Monoclinic VZnAs from first principles

VZnAs was built from VInAs (C2; itself made from VSi2 by substitution) by replacing In by Zn.

We optimised the atoms and lattice with plane-wave PBEsol in VASP, keeping the symmetry. We then ran r2SCAN (GPAW) on the result. For comparison we relaxed it with the machine-learned potential MACE-MPA-0.

Computing times, on virtual CPUs of a shared server
Method | k-points | One run
PBEsol (VASP) | 8×8×5 | not given
r2SCAN (GPAW) | 8×8×5 | 5.8 min on 8 CPUs
MACE-MPA-0 | n/a | under 1 s on 1 CPU
One run is the wall time to compute the 9-atom cell from scratch, at fixed geometry with those k-points, plus any analysis of its bands, orbitals and charges, which differs between methods.

The cell's proportions changed by 28% as it relaxed. The density of states is a broadened average over interpolated bands, and can be 20% or more from the value at the Fermi level itself.

Method | Formation energy (eV/atom) | Volume per atom (Å³) | Bulk modulus (GPa) | Density of states at E_F (states/eV per atom)
PBEsol | −0.108 | 14.10 | n/a | 0.79
MACE-MPA-0 | −0.055 | 14.64 | 117 | n/a
r2SCAN | n/a | n/a | n/a | 0.72

It has no band gap in PBEsol, and the states at the Fermi level are mainly V d.

At 0 K, MACE-MPA-0 finds no imaginary vibration in a supercell of 72 atoms.

The crystal is monoclinic (C2). Its primitive cell in POSCAR format:
VZnAs
1.0
2.3669 -4.0825 0.0603
2.3669 4.0825 0.0603
0.1672 0 6.5699
V As Zn
3 3 3
Direct
0.0207 0.5004 0.6687
0.4996 0.9793 0.3313
0.4842 0.5158 0
0.8136 0.1864 0
0.1793 0.3329 0.3378
0.6671 0.8207 0.6622
0.1504 0.8496 0
0.8386 0.6535 0.3328
0.3465 0.1614 0.6672